Relaxed structures: NiS

One point defect at a time was put into NiS: S vacancy; Ni interstitial. The perfect cell has 36 atoms. Its lattice was held, and the atoms relaxed.

NiS (P-3m1), relaxed in PBEsol (VASP):
{"group": "P-3m1", "cell": {"a": 3.406, "c": 5.078}, "sites": [["Ni", "1a", 0, 0, 0], ["Ni", "1b", 0, 0, 0.5], ["S", "2d", "1/3", "2/3", 0.2497]]}

A neutral S vacancy in NiS (P-3m1), 36-atom cell, relaxed in PBEsol (VASP):
{"group": "R3m", "cell": {"a": 10.217, "c": 15.233}, "sites": [["Ni", "9b", 0.2134, 0.4267, 0.776], ["Ni", "9b", 0.2165, 0.1083, 0.7755], ["Ni", "9b", 0.2171, 0.4342, 0.6086], ["Ni", "9b", 0.2173, 0.1086, 0.2724], ["Ni", "9b", 0.2216, 0.1108, 0.6053], ["Ni", "9b", 0.2218, 0.4436, 0.1046], ["S", "3a", 0, 0, 0.3526], ["S", "3a", 0, 0, 0.6909], ["S", "9b", 0.1073, 0.2146, 0.8696], ["S", "9b", 0.1087, 0.2173, 0.182], ["S", "9b", 0.1104, 0.2208, 0.5192], ["S", "18c", 0.0013, 0.3376, 0.3572]]}

A neutral Ni interstitial in NiS (P-3m1), 36-atom cell, relaxed in PBEsol (VASP):
{"group": "C2/m", "cell": {"a": 11.744, "b": 10.217, "c": 7.783, "beta": 100.57}, "sites": [["Ni", "2c", 0, 0, 0.5], ["Ni", "4g", 0, 0.1707, 0], ["Ni", "4h", 0, 0.3184, 0.5], ["Ni", "4i", 0.0464, 0.5, 0.1503], ["Ni", "4i", 0.1609, 0.5, 0.8304], ["Ni", "4i", 0.1708, 0, 0.3323], ["Ni", "8j", 0.1658, 0.3306, 0.3378], ["Ni", "8j", 0.1663, 0.1672, 0.8325], ["S", "4i", 0.0207, 0, 0.8043], ["S", "4i", 0.1366, 0.5, 0.5256], ["S", "4i", 0.2164, 0.5, 0.1183], ["S", "8j", 0.0314, 0.3231, 0.7939], ["S", "8j", 0.1423, 0.1615, 0.5256], ["S", "8j", 0.1937, 0.1696, 0.1435]]}
